Relaxed structures: Na2InBiI6

Biaxial strain was applied to Na2InBiI6 in the (0001) plane. Positive strain is tensile. Indices refer to the conventional cell of the ordered crystal (R3). The atoms and the rest of the lattice relaxed, so that the only stress is the imposed one.

Na2InBiI6 (R3), -1% biaxial strain in the (0001) plane, relaxed in HSE06 (VASP):
{"group": "R3", "cell": {"a": 8.036, "c": 22.709}, "sites": [["Bi", "3a", 0, 0, 0.693], ["I", "9b", 0.004, 0.3497, 0.4349], ["I", "9b", 0.0229, 0.6434, 0.2756], ["In", "3a", 0, 0, 0.2019], ["Na", "3a", 0, 0, 0.0191], ["Na", "3a", 0, 0, 0.5069]]}

Na2InBiI6 (R3), -1% biaxial strain in the (0001) plane, relaxed in PBEsol (VASP):
{"group": "R3", "cell": {"a": 7.897, "c": 22.286}, "sites": [["Bi", "3a", 0, 0, 0.3069], ["I", "9b", 0.0173, 0.3342, 0.8965], ["I", "9b", 0.0373, 0.684, 0.0591], ["In", "3a", 0, 0, 0.7998], ["Na", "3a", 0, 0, 0.492], ["Na", "3a", 0, 0, 0.9819]]}

Na2InBiI6 (R3), -1% biaxial strain in the (0001) plane, relaxed in r2SCAN (VASP):
{"group": "R3", "cell": {"a": 7.97, "c": 22.632}, "sites": [["Bi", "3a", 0, 0, 0.307], ["I", "9b", 0.0118, 0.336, 0.8981], ["I", "9b", 0.0419, 0.6913, 0.0587], ["In", "3a", 0, 0, 0.7986], ["Na", "3a", 0, 0, 0.4913], ["Na", "3a", 0, 0, 0.9806]]}

Na2InBiI6 (R3), -0.5% biaxial strain in the (0001) plane, relaxed in HSE06 (VASP):
{"group": "R3", "cell": {"a": 8.077, "c": 22.576}, "sites": [["Bi", "3a", 0, 0, 0.6932], ["I", "9b", 0.004, 0.351, 0.4352], ["I", "9b", 0.0236, 0.7142, 0.6088], ["In", "3a", 0, 0, 0.2026], ["Na", "3a", 0, 0, 0.0188], ["Na", "3a", 0, 0, 0.5058]]}

Na2InBiI6 (R3), -0.5% biaxial strain in the (0001) plane, relaxed in PBEsol (VASP):
{"group": "R3", "cell": {"a": 7.937, "c": 22.147}, "sites": [["Bi", "3a", 0, 0, 0.6933], ["I", "9b", 0.0006, 0.3522, 0.4372], ["I", "9b", 0.0177, 0.7055, 0.6074], ["In", "3a", 0, 0, 0.201], ["Na", "3a", 0, 0, 0.0176], ["Na", "3a", 0, 0, 0.5068]]}

Na2InBiI6 (R3), -0.5% biaxial strain in the (0001) plane, relaxed in r2SCAN (VASP):
{"group": "R3", "cell": {"a": 8.011, "c": 22.512}, "sites": [["Bi", "3a", 0, 0, 0.3069], ["I", "9b", 0.0124, 0.336, 0.898], ["I", "9b", 0.0431, 0.6916, 0.0588], ["In", "3a", 0, 0, 0.7983], ["Na", "3a", 0, 0, 0.4913], ["Na", "3a", 0, 0, 0.9807]]}

Na2InBiI6 (R3), +0.5% biaxial strain in the (0001) plane, relaxed in HSE06 (VASP):
{"group": "R3", "cell": {"a": 8.158, "c": 22.327}, "sites": [["Bi", "3a", 0, 0, 0.6937], ["I", "9b", 0.0033, 0.353, 0.4357], ["I", "9b", 0.0229, 0.7163, 0.6087], ["In", "3a", 0, 0, 0.2036], ["Na", "3a", 0, 0, 0.0176], ["Na", "3a", 0, 0, 0.5041]]}

Na2InBiI6 (R3), +0.5% biaxial strain in the (0001) plane, relaxed in PBEsol (VASP):
{"group": "R3", "cell": {"a": 8.017, "c": 21.879}, "sites": [["Bi", "3a", 0, 0, 0.6938], ["I", "9b", 0.0002, 0.3547, 0.4377], ["I", "9b", 0.0177, 0.708, 0.6071], ["In", "3a", 0, 0, 0.2023], ["Na", "3a", 0, 0, 0.0167], ["Na", "3a", 0, 0, 0.5048]]}

Na2InBiI6 (R3), +0.5% biaxial strain in the (0001) plane, relaxed in r2SCAN (VASP):
{"group": "R3", "cell": {"a": 8.091, "c": 22.257}, "sites": [["Bi", "3a", 0, 0, 0.6933], ["I", "9b", 0.0025, 0.3486, 0.436], ["I", "9b", 0.0201, 0.6403, 0.2742], ["In", "3a", 0, 0, 0.2034], ["Na", "3a", 0, 0, 0.0193], ["Na", "3a", 0, 0, 0.5059]]}

Na2InBiI6 (R3), +1% biaxial strain in the (0001) plane, relaxed in HSE06 (VASP):
{"group": "R3", "cell": {"a": 8.199, "c": 22.213}, "sites": [["Bi", "3a", 0, 0, 0.3059], ["I", "9b", 0.0202, 0.3364, 0.8974], ["I", "9b", 0.0507, 0.6892, 0.058], ["In", "3a", 0, 0, 0.7962], ["Na", "3a", 0, 0, 0.4962], ["Na", "3a", 0, 0, 0.9832]]}

Na2InBiI6 (R3), +1% biaxial strain in the (0001) plane, relaxed in PBEsol (VASP):
{"group": "R3", "cell": {"a": 8.057, "c": 21.744}, "sites": [["Bi", "3a", 0, 0, 0.3059], ["I", "9b", 0.0225, 0.3333, 0.8953], ["I", "9b", 0.0425, 0.6842, 0.0596], ["In", "3a", 0, 0, 0.797], ["Na", "3a", 0, 0, 0.4962], ["Na", "3a", 0, 0, 0.9837]]}

Na2InBiI6 (R3), +1% biaxial strain in the (0001) plane, relaxed in r2SCAN (VASP):
{"group": "R3", "cell": {"a": 8.132, "c": 22.131}, "sites": [["Bi", "3a", 0, 0, 0.3061], ["I", "9b", 0.0161, 0.335, 0.8971], ["I", "9b", 0.0468, 0.6914, 0.059], ["In", "3a", 0, 0, 0.7962], ["Na", "3a", 0, 0, 0.4945], ["Na", "3a", 0, 0, 0.9823]]}

Na2InBiI6 (R3), +1% biaxial strain in the (0001) plane, other dimensions held, relaxed in HSE06 (VASP):
{"group": "R3", "cell": {"a": 8.199, "c": 22.462}, "sites": [["Bi", "3a", 0, 0, 0.3061], ["I", "9b", 0.0209, 0.3369, 0.8978], ["I", "9b", 0.05, 0.6878, 0.0574], ["In", "3a", 0, 0, 0.7969], ["Na", "3a", 0, 0, 0.4958], ["Na", "3a", 0, 0, 0.9831]]}

Na2InBiI6 (R3), +1% biaxial strain in the (0001) plane, other dimensions held, relaxed in PBEsol (VASP):
{"group": "R3", "cell": {"a": 8.057, "c": 22.012}, "sites": [["Bi", "3a", 0, 0, 0.306], ["I", "9b", 0.0229, 0.3336, 0.8958], ["I", "9b", 0.0415, 0.6819, 0.059], ["In", "3a", 0, 0, 0.7979], ["Na", "3a", 0, 0, 0.4953], ["Na", "3a", 0, 0, 0.9839]]}

Na2InBiI6 (R3), +1% biaxial strain in the (0001) plane, other dimensions held, relaxed in r2SCAN (VASP):
{"group": "R3", "cell": {"a": 8.132, "c": 22.377}, "sites": [["Bi", "3a", 0, 0, 0.3064], ["I", "9b", 0.0168, 0.3357, 0.8975], ["I", "9b", 0.0466, 0.6906, 0.0586], ["In", "3a", 0, 0, 0.7967], ["Na", "3a", 0, 0, 0.4943], ["Na", "3a", 0, 0, 0.982]]}
